Relaxed structures: Zn2SiO5

In Zn2SiO5, one Zn atom in 8 was replaced by Al or Cu. All runs used one cell of 32 atoms, in which the atoms and the lattice relaxed.

Zn2SiO5 (Cm), relaxed in HSE06 (our DFT code):
{"group": "Cm", "cell": {"a": 12.273, "b": 7.7, "c": 5.106, "beta": 114.58}, "sites": [["O", "2a", 0, 0, 0.3815], ["O", "2a", 0.1436, 0, 0.9489], ["O", "2a", 0.3564, 0.5, 0.6616], ["O", "2a", 0.4999, 0, 0.1282], ["O", "4b", 0, 0.3499, 0.9653], ["O", "4b", 0.1994, 0.1722, 0.5652], ["O", "4b", 0.3006, 0.3278, 0.1664], ["Si", "2a", 0.1375, 0, 0.6255], ["Si", "2a", 0.3625, 0.5, 0.3506], ["Zn", "4b", 0.1546, 0.2224, 0.1544], ["Zn", "4b", 0.3454, 0.2776, 0.8451]]}

Zn2SiO5 (started in Cm), relaxed in PBEsol (our DFT code):
{"group": "Imm2", "cell": {"a": 7.693, "b": 11.118, "c": 5.085}, "sites": [["O", "2a", 0, 0, 0.3753], ["O", "2b", 0, 0.5, 0.6306], ["O", "4c", 0.1527, 0.5, 0.4639], ["O", "4d", 0, 0.1431, 0.808], ["O", "8e", 0.1743, 0.2001, 0.3658], ["Si", "4d", 0, 0.138, 0.4876], ["Zn", "8e", 0.2217, 0.1539, 0.0002]]}

Zn2SiO5 (started in Cm), relaxed in r2SCAN (our DFT code):
{"group": "Imm2", "cell": {"a": 7.685, "b": 11.125, "c": 5.079}, "sites": [["O", "2a", 0, 0, 0.6217], ["O", "2b", 0, 0.5, 0.3707], ["O", "4c", 0.1529, 0.5, 0.5384], ["O", "4d", 0, 0.1431, 0.1927], ["O", "8e", 0.1733, 0.1996, 0.6334], ["Si", "4d", 0, 0.1376, 0.5118], ["Zn", "8e", 0.2222, 0.1542, 0.9998]]}

Zn2SiO5 (Cm), relaxed in SOGGA (VASP):
{"group": "Cm", "cell": {"a": 12.231, "b": 7.701, "c": 5.082, "beta": 114.52}, "sites": [["O", "2a", 0, 0, 0.3737], ["O", "2a", 0.0001, 0.5, 0.1307], ["O", "2a", 0.1424, 0, 0.9509], ["O", "2a", 0.3575, 0.5, 0.6659], ["O", "4b", 0, 0.3471, 0.9633], ["O", "4b", 0.2, 0.1746, 0.5664], ["O", "4b", 0.3, 0.3254, 0.1664], ["Si", "2a", 0.1378, 0, 0.6252], ["Si", "2a", 0.3622, 0.5, 0.3495], ["Zn", "4b", 0.1537, 0.2216, 0.154], ["Zn", "4b", 0.3463, 0.2784, 0.8464]]}

Zn2SiO5 (started in Cm), relaxed in r2SCAN+D3(BJ)-ATM (our DFT code):
{"group": "Imm2", "cell": {"a": 7.672, "b": 11.11, "c": 5.062}, "sites": [["O", "2a", 0, 0, 0.6231], ["O", "2b", 0, 0.5, 0.3709], ["O", "4c", 0.1528, 0.5, 0.5396], ["O", "4d", 0, 0.1427, 0.1918], ["O", "8e", 0.1737, 0.1995, 0.6329], ["Si", "4d", 0, 0.1375, 0.5117], ["Zn", "8e", 0.2225, 0.1539, 0.9998]]}

Al substituting for Zn in Zn2SiO5 (Cm), 1 in 8, spin-polarized, relaxed in HSE06 (our DFT code):
32
Lattice="4.0117 -5.5297 2.5802 3.9135 5.4657 -2.5713 0.012 -0.0666 10.1578" pbc="T T T"
O 5.212 3.245 -0.733
O 2.555 3.105 -0.611
Si 3.894 3.874 -0.057
Al 1.615 1.68 -0.049
Zn 6.188 1.764 -0.041
O 5.498 -0.091 0.075
O 4.565 -0.09 1.018
O 3.914 3.84 1.56
O 7.789 -0.13 1.973
O 5.249 -3.389 4.255
O 2.613 3.177 4.291
O 2.644 -3.301 4.412
O 5.278 3.236 4.357
O 2.817 -0.063 4.832
O 5.152 -0.069 4.88
Si 3.94 -4.045 5.016
Zn 1.747 1.61 5.022
Si 3.918 3.85 4.996
Zn 6.164 -1.783 5.069
Zn 1.75 -1.728 5.091
Zn 6.172 1.668 5.087
O 3.969 -0.061 5.683
O 4.011 -3.925 6.628
O 3.925 3.614 6.586
O 7.836 -0.113 7.149
O 5.328 -3.423 9.446
O 2.667 -3.316 9.524
O 2.295 0.119 9.815
Si 3.992 -4.014 10.131
Zn 1.826 -1.614 10.133
Zn 6.324 -1.964 10.194
O 4.067 -3.779 11.755

Al substituting for Zn in Zn2SiO5 (Cm), 1 in 8, spin-polarized, relaxed in PBEsol (our DFT code):
32
Lattice="3.9868 -5.5185 2.5658 3.9016 5.4614 -2.5616 0.0058 -0.0685 10.1061" pbc="T T T"
O 5.227 3.249 -0.732
O 2.543 3.108 -0.618
Si 3.892 3.877 -0.065
O 5.436 -0.074 0.027
Al 1.626 1.67 -0.045
Zn 6.151 1.743 -0.034
O 4.398 -0.053 0.899
O 3.904 3.849 1.563
O 7.759 -0.118 1.922
O 5.248 -3.379 4.248
O 2.59 3.161 4.28
O 5.277 3.224 4.345
O 2.61 -3.289 4.398
O 2.783 -0.065 4.8
O 5.153 -0.073 4.852
Si 3.919 -4.031 4.997
Zn 1.739 1.595 5.012
Si 3.906 3.84 4.981
Zn 6.145 -1.774 5.052
Zn 1.737 -1.713 5.077
Zn 6.15 1.652 5.062
O 3.957 -0.062 5.669
O 3.989 -3.93 6.619
O 3.912 3.625 6.583
O 7.802 -0.114 7.077
O 5.313 -3.408 9.41
O 2.625 -3.315 9.482
O 2.309 0.101 9.716
Si 3.964 -4.011 10.083
Zn 6.264 -1.916 10.14
Zn 1.829 -1.616 10.091
O 4.035 -3.789 11.717

Al substituting for Zn in Zn2SiO5 (Cm), 1 in 8, spin-polarized, relaxed in r2SCAN (our DFT code):
32
Lattice="3.9922 -5.5251 2.5676 3.8929 5.4583 -2.5623 0.0073 -0.0765 10.094" pbc="T T T"
O 5.206 3.25 -0.73
O 2.539 3.103 -0.614
Si 3.878 3.875 -0.065
O 5.443 -0.091 0.026
Al 1.617 1.674 -0.048
Zn 6.136 1.741 -0.046
O 4.477 -0.092 0.974
O 3.893 3.844 1.554
O 7.746 -0.13 1.937
O 5.235 -3.391 4.24
O 2.594 3.155 4.271
O 5.265 3.224 4.335
O 2.616 -3.301 4.391
O 2.782 -0.072 4.775
O 5.152 -0.08 4.831
Si 3.916 -4.042 4.989
Zn 6.136 -1.785 5.047
Zn 1.735 1.588 4.996
Si 3.9 3.835 4.969
Zn 1.74 -1.723 5.065
Zn 6.141 1.65 5.052
O 3.952 -0.066 5.65
O 3.988 -3.931 6.602
O 3.909 3.618 6.563
O 7.794 -0.129 7.083
O 5.305 -3.429 9.397
O 2.636 -3.327 9.477
O 2.311 0.107 9.732
Si 3.966 -4.026 10.074
Zn 6.273 -1.948 10.13
Zn 1.837 -1.618 10.077
O 4.04 -3.805 11.7

Al substituting for Zn in Zn2SiO5 (Cm), 1 in 8, spin-polarized, relaxed in SOGGA (VASP):
32
Lattice="3.988 -5.5274 2.5652 3.9001 5.4679 -2.5616 0.0051 -0.0727 10.0962" pbc="T T T"
O 5.23 3.254 -0.733
O 2.539 3.112 -0.615
Si 3.891 3.882 -0.07
O 5.422 -0.076 0.021
Al 1.628 1.672 -0.046
Zn 6.146 1.738 -0.038
O 4.375 -0.052 0.896
O 3.904 3.859 1.561
O 7.759 -0.122 1.909
O 5.252 -3.389 4.244
O 2.588 3.161 4.277
O 5.281 3.227 4.344
O 2.608 -3.297 4.397
O 2.784 -0.068 4.79
O 5.158 -0.076 4.843
Si 3.92 -4.042 4.991
Zn 6.145 -1.779 5.048
Zn 1.74 1.591 5.009
Si 3.906 3.843 4.976
Zn 1.737 -1.716 5.073
Zn 6.152 1.649 5.057
O 3.959 -0.065 5.663
O 3.991 -3.944 6.615
O 3.912 3.632 6.582
O 7.801 -0.12 7.065
O 5.318 -3.42 9.407
O 2.623 -3.325 9.48
O 2.316 0.1 9.692
Si 3.965 -4.024 10.077
Zn 6.259 -1.916 10.133
Zn 1.833 -1.619 10.082
O 4.035 -3.805 11.713

Al substituting for Zn in Zn2SiO5 (Cm), 1 in 8, spin-polarized, relaxed in r2SCAN+D3(BJ)-ATM (our DFT code):
32
Lattice="3.9804 -5.5227 2.5606 3.8781 5.454 -2.554 0.0088 -0.0803 10.0557" pbc="T T T"
O 5.197 3.252 -0.727
O 2.529 3.102 -0.615
Al 1.618 1.667 -0.051
Si 3.866 3.874 -0.069
O 5.397 -0.092 0.034
Zn 6.104 1.731 -0.048
O 4.446 -0.096 0.998
O 3.881 3.848 1.549
O 7.719 -0.133 1.917
O 5.226 -3.396 4.227
O 2.583 3.148 4.257
O 5.254 3.221 4.323
O 2.605 -3.302 4.376
O 2.776 -0.075 4.75
O 5.138 -0.084 4.81
Si 3.904 -4.043 4.97
Zn 6.115 -1.787 5.03
Zn 1.738 -1.721 5.046
Zn 1.733 1.578 4.977
Zn 6.119 1.642 5.033
Si 3.888 3.833 4.951
O 3.941 -0.069 5.63
O 3.896 3.628 6.545
O 3.977 -3.938 6.582
O 7.767 -0.134 7.043
O 5.293 -3.431 9.366
O 2.623 -3.331 9.447
O 2.326 0.105 9.678
Si 3.954 -4.031 10.038
Zn 1.844 -1.614 10.039
Zn 6.244 -1.941 10.093
O 4.026 -3.821 11.664

Cu substituting for Zn in Zn2SiO5 (Cm), 1 in 8, spin-polarized, relaxed in HSE06 (our DFT code):
32
Lattice="3.7926 -5.596 2.5857 3.8208 5.6281 -2.5591 0.0354 -0.0234 10.239" pbc="T T T"
O 5.043 3.319 -0.703
O 2.39 3.48 -0.638
Si 3.781 4.097 -0.051
Zn 5.952 1.749 0.014
Cu 1.828 1.75 -0.023
O 3.755 0.01 0.727
O 3.836 4.031 1.564
O 0.026 -0.01 1.942
O 2.563 -3.34 4.415
O 2.504 3.395 4.435
O 5.151 3.369 4.435
O 5.229 -3.413 4.458
O 2.682 0.001 4.961
O 4.987 0.006 4.966
Si 3.868 -4.066 5.05
Zn 1.721 -1.736 5.127
Zn 5.93 -1.734 5.144
Zn 1.734 1.742 5.106
Zn 5.962 1.737 5.117
Si 3.833 4.08 5.057
O 3.832 0.016 5.797
O 3.84 -3.989 6.671
O 3.812 4.011 6.677
O 0.044 -0.019 7.06
O 2.52 -3.387 9.549
O 5.163 -3.376 9.571
O 4.926 0.016 10.104
Si 3.84 -4.081 10.193
O 2.613 -0.035 10.174
Zn 1.667 -1.796 10.253
Zn 5.899 -1.718 10.271
O 3.854 -4.017 11.804

Cu substituting for Zn in Zn2SiO5 (Cm), 1 in 8, spin-polarized, relaxed in PBEsol (our DFT code):
32
Lattice="3.7749 -5.5655 2.5792 3.8294 5.6132 -2.557 0.0294 -0.0258 10.2162" pbc="T T T"
O 5.051 3.292 -0.701
Si 3.776 4.08 -0.054
Cu 1.812 1.739 -0.032
Zn 5.968 1.744 0.024
O 3.74 -0.03 0.715
O 3.838 4.027 1.572
O 6.15 -2.08 1.928
O 0.041 -0.012 1.912
O 2.547 -3.311 4.406
O 2.483 3.394 4.431
O 5.161 3.355 4.416
O 5.247 -3.39 4.472
O 2.654 0.009 4.945
O 4.996 0.017 4.947
Si 3.867 -4.038 5.04
Si 3.834 4.074 5.033
Zn 1.708 -1.716 5.117
Zn 5.919 -1.713 5.13
Zn 1.727 1.741 5.091
Zn 5.96 1.73 5.1
O 3.823 0.028 5.795
O 3.821 -3.974 6.672
O 3.813 4.028 6.666
O 0.048 -0.013 7.003
O 2.494 -3.353 9.519
O 5.16 -3.337 9.544
O 4.922 0.031 10.049
Si 3.827 -4.047 10.164
Zn 1.622 -1.805 10.246
Zn 5.9 -1.698 10.249
O 2.584 -0.039 10.181
O 3.832 -4.007 11.786

Cu substituting for Zn in Zn2SiO5 (Cm), 1 in 8, spin-polarized, relaxed in r2SCAN (our DFT code):
32
Lattice="3.7671 -5.5777 2.5763 3.8168 5.6235 -2.5518 0.0326 -0.0287 10.1939" pbc="T T T"
O 5.02 3.3 -0.699
Si 3.763 4.096 -0.051
Cu 1.841 1.746 -0.042
Zn 5.94 1.748 0.02
O 3.732 -0.01 0.724
O 3.826 4.038 1.566
O 6.128 -2.076 1.942
O 0.036 -0.012 1.919
O 2.55 -3.322 4.398
O 2.482 3.402 4.422
O 5.141 3.361 4.413
O 5.229 -3.407 4.455
O 2.647 0.005 4.923
O 4.988 0.013 4.926
Si 3.858 -4.053 5.029
Si 3.822 4.079 5.029
Zn 1.71 -1.725 5.108
Zn 5.896 -1.723 5.12
Zn 1.733 1.743 5.08
Zn 5.943 1.733 5.091
O 3.816 0.025 5.778
O 3.818 -3.982 6.651
O 3.8 4.022 6.652
O 0.05 -0.02 7.01
O 2.499 -3.374 9.507
O 5.15 -3.361 9.534
O 4.914 0.026 10.03
Si 3.823 -4.067 10.149
O 2.569 -0.046 10.137
Zn 1.637 -1.806 10.22
Zn 5.87 -1.704 10.228
O 3.832 -4.013 11.762

Cu substituting for Zn in Zn2SiO5 (Cm), 1 in 8, spin-polarized, relaxed in SOGGA (VASP):
32
Lattice="3.7771 -5.5703 2.5809 3.8327 5.6194 -2.5577 0.0309 -0.0295 10.2129" pbc="T T T"
O 5.049 3.289 -0.701
Si 3.775 4.085 -0.056
Cu 1.809 1.741 -0.034
Zn 5.973 1.743 0.023
O 3.745 -0.029 0.717
O 3.842 4.037 1.572
O 6.143 -2.075 1.936
O 0.042 -0.015 1.903
O 2.552 -3.315 4.406
O 2.482 3.398 4.432
O 5.166 3.357 4.416
O 5.259 -3.399 4.475
O 2.657 0.007 4.942
O 5.002 0.016 4.946
Si 3.873 -4.046 5.037
Si 3.837 4.078 5.03
Zn 1.709 -1.718 5.117
Zn 5.925 -1.715 5.13
Zn 1.73 1.739 5.087
Zn 5.967 1.729 5.1
O 3.827 0.027 5.795
O 3.825 -3.986 6.672
O 3.816 4.037 6.665
O 0.048 -0.015 6.994
O 2.498 -3.356 9.519
O 5.17 -3.345 9.545
O 4.928 0.027 10.044
Si 3.833 -4.054 10.161
Zn 1.624 -1.805 10.245
Zn 5.906 -1.701 10.25
O 2.583 -0.041 10.177
O 3.838 -4.018 11.785

Cu substituting for Zn in Zn2SiO5 (Cm), 1 in 8, spin-polarized, relaxed in r2SCAN+D3(BJ)-ATM (our DFT code):
32
Lattice="3.7573 -5.571 2.5694 3.8087 5.6182 -2.5444 0.0332 -0.0307 10.1611" pbc="T T T"
O 5.002 3.29 -0.699
Si 3.751 4.093 -0.05
Cu 1.84 1.744 -0.048
Zn 5.924 1.742 0.019
O 3.724 -0.008 0.726
O 3.818 4.04 1.564
O 6.1 -2.066 1.945
O 0.035 -0.014 1.903
O 5.227 -3.41 4.444
O 2.546 -3.317 4.383
O 2.471 3.402 4.41
O 5.13 3.356 4.4
O 2.643 0.004 4.904
O 4.976 0.013 4.907
Si 3.852 -4.051 5.011
Si 3.813 4.077 5.012
Zn 1.709 -1.721 5.093
Zn 5.879 -1.721 5.103
Zn 1.733 1.739 5.063
Zn 5.929 1.727 5.074
O 3.808 0.026 5.761
O 3.811 -3.984 6.632
O 3.791 4.025 6.634
O 0.052 -0.021 6.979
O 2.493 -3.37 9.478
O 5.146 -3.361 9.508
O 4.901 0.025 9.995
Si 3.816 -4.065 10.117
O 2.563 -0.048 10.104
Zn 1.637 -1.802 10.188
Zn 5.854 -1.7 10.197
O 3.825 -4.016 11.729
